Relaxed structures: In2Te3

In In2Te3, one In atom in 14 was replaced by Ti or Zr. All runs used one cell of 35 atoms, in which the atoms and the lattice relaxed.

Ti substituting for In in In2Te3 (R-3m), 1 in 14, relaxed in r2SCAN+D3(BJ):
{"group": "R3", "cell": {"a": 11.217, "c": 29.947}, "sites": [["In", "3a", 0, 0, 0.8883], ["In", "9b", 0.046, 0.8066, 0.3512], ["In", "9b", 0.0468, 0.815, 0.5542], ["In", "9b", 0.1407, 0.4276, 0.6836], ["In", "9b", 0.1548, 0.4319, 0.8843], ["Te", "3a", 0, 0, 0.0672], ["Te", "3a", 0, 0, 0.283], ["Te", "3a", 0, 0, 0.5014], ["Te", "9b", 0.0457, 0.8217, 0.7334], ["Te", "9b", 0.0506, 0.8069, 0.9533], ["Te", "9b", 0.0569, 0.8103, 0.169], ["Te", "9b", 0.1411, 0.43, 0.0677], ["Te", "9b", 0.1426, 0.4286, 0.5057], ["Te", "9b", 0.155, 0.4473, 0.2892], ["Ti", "3a", 0, 0, 0.6855]]}

Ti substituting for In in In2Te3 (R-3m), 1 in 14, relaxed in rVV10:
{"group": "R3", "cell": {"a": 11.542, "c": 29.33}, "sites": [["In", "3a", 0, 0, 0.1724], ["In", "9b", 0.0459, 0.8072, 0.6387], ["In", "9b", 0.0469, 0.8131, 0.8379], ["In", "9b", 0.1415, 0.4273, 0.9715], ["In", "9b", 0.1541, 0.4317, 0.1682], ["Te", "3a", 0, 0, 0.3577], ["Te", "3a", 0, 0, 0.5692], ["Te", "3a", 0, 0, 0.7834], ["Te", "9b", 0.0434, 0.8241, 0.0223], ["Te", "9b", 0.0512, 0.8074, 0.239], ["Te", "9b", 0.0561, 0.8106, 0.4503], ["Te", "9b", 0.1409, 0.4299, 0.358], ["Te", "9b", 0.1424, 0.4289, 0.7871], ["Te", "9b", 0.1562, 0.4504, 0.5754], ["Ti", "3a", 0, 0, 0.9721]]}

Ti substituting for In in In2Te3 (R-3m), 1 in 14, relaxed in HSE06+D3(BJ):
{"group": "R3", "cell": {"a": 11.055, "c": 28.761}, "sites": [["In", "3a", 0, 0, 0.7444], ["In", "9b", 0.0465, 0.8132, 0.4094], ["In", "9b", 0.047, 0.8071, 0.21], ["In", "9b", 0.1425, 0.4276, 0.5423], ["In", "9b", 0.1518, 0.4323, 0.7408], ["Te", "3a", 0, 0, 0.1407], ["Te", "3a", 0, 0, 0.3552], ["Te", "3a", 0, 0, 0.9282], ["Te", "9b", 0.0446, 0.8232, 0.5939], ["Te", "9b", 0.0492, 0.8062, 0.8106], ["Te", "9b", 0.0536, 0.8095, 0.0228], ["Te", "9b", 0.1406, 0.4286, 0.9281], ["Te", "9b", 0.1422, 0.429, 0.3594], ["Te", "9b", 0.1542, 0.4457, 0.1457], ["Ti", "3a", 0, 0, 0.5428]]}

Zr substituting for In in In2Te3 (R-3m), 1 in 14, relaxed in r2SCAN+D3(BJ):
{"group": "R3", "cell": {"a": 11.233, "c": 30.233}, "sites": [["In", "3a", 0, 0, 0.8884], ["In", "9b", 0.0452, 0.8055, 0.3508], ["In", "9b", 0.0477, 0.8129, 0.5539], ["In", "9b", 0.1404, 0.4264, 0.6832], ["In", "9b", 0.1553, 0.4326, 0.8849], ["Te", "3a", 0, 0, 0.0656], ["Te", "3a", 0, 0, 0.2827], ["Te", "3a", 0, 0, 0.5031], ["Te", "9b", 0.0474, 0.8039, 0.9531], ["Te", "9b", 0.0474, 0.8139, 0.7355], ["Te", "9b", 0.0574, 0.8118, 0.1695], ["Te", "9b", 0.1408, 0.4307, 0.0664], ["Te", "9b", 0.1416, 0.4296, 0.5062], ["Te", "9b", 0.1493, 0.4409, 0.2879], ["Zr", "3a", 0, 0, 0.6857]]}

Zr substituting for In in In2Te3 (R-3m), 1 in 14, relaxed in rVV10:
{"group": "R3", "cell": {"a": 11.556, "c": 29.56}, "sites": [["In", "3a", 0, 0, 0.8867], ["In", "9b", 0.0443, 0.8062, 0.3529], ["In", "9b", 0.0471, 0.812, 0.5516], ["In", "9b", 0.1411, 0.4271, 0.6855], ["In", "9b", 0.1552, 0.432, 0.883], ["Te", "3a", 0, 0, 0.0709], ["Te", "3a", 0, 0, 0.2834], ["Te", "3a", 0, 0, 0.4984], ["Te", "9b", 0.0456, 0.8168, 0.7387], ["Te", "9b", 0.0489, 0.8052, 0.9531], ["Te", "9b", 0.0575, 0.813, 0.1651], ["Te", "9b", 0.1398, 0.4304, 0.0715], ["Te", "9b", 0.1417, 0.4295, 0.502], ["Te", "9b", 0.1511, 0.4435, 0.2881], ["Zr", "3a", 0, 0, 0.6863]]}

Zr substituting for In in In2Te3 (R-3m), 1 in 14, relaxed in HSE06+D3(BJ):
{"group": "R3", "cell": {"a": 11.071, "c": 29.016}, "sites": [["In", "3a", 0, 0, 0.1127], ["In", "9b", 0.0487, 0.24, 0.9817], ["In", "9b", 0.054, 0.2342, 0.7825], ["In", "9b", 0.1393, 0.7126, 0.3142], ["In", "9b", 0.1449, 0.7137, 0.1148], ["Te", "3a", 0, 0, 0.5007], ["Te", "3a", 0, 0, 0.7165], ["Te", "3a", 0, 0, 0.9302], ["Te", "9b", 0.0437, 0.2286, 0.3797], ["Te", "9b", 0.0441, 0.2372, 0.5967], ["Te", "9b", 0.045, 0.2367, 0.1638], ["Te", "9b", 0.1373, 0.713, 0.7134], ["Te", "9b", 0.1454, 0.722, 0.5005], ["Te", "9b", 0.1488, 0.7129, 0.9277], ["Zr", "3a", 0, 0, 0.3144]]}
